Relaxed structures: CdGa2O4

In CdGa2O4, every Ga atom was replaced by Al or In. Each began in the structure of CdGa2O4, and the atoms and the lattice relaxed within its symmetry.

CdGa2O4 (Fd-3m), relaxed in optB88-vdW (VASP):
{"group": "Fd-3m", "origin": 2, "cell": {"a": 8.71}, "sites": [["Cd", "8a", 0.125, 0.125, 0.125], ["Ga", "16d", 0, 0, 0.5], ["O", "32e", 0.018, 0.018, 0.732]]}

CdIn2O4 (Fd-3m), relaxed in optB88-vdW (VASP):
{"group": "Fd-3m", "origin": 2, "cell": {"a": 9.291}, "sites": [["Cd", "8a", 0.125, 0.125, 0.125], ["In", "16d", 0, 0, 0.5], ["O", "32e", 0.0131, 0.0131, 0.7369]]}

CdIn2O4 (Fd-3m), held on the lattice of CdGa2O4, relaxed in PBE (Quantum ESPRESSO):
{"group": "Fd-3m", "origin": 2, "cell": {"a": 8.737}, "sites": [["Cd", "8a", 0.125, 0.125, 0.125], ["In", "16d", 0, 0, 0.5], ["O", "32e", 0.0112, 0.0112, 0.7388]]}
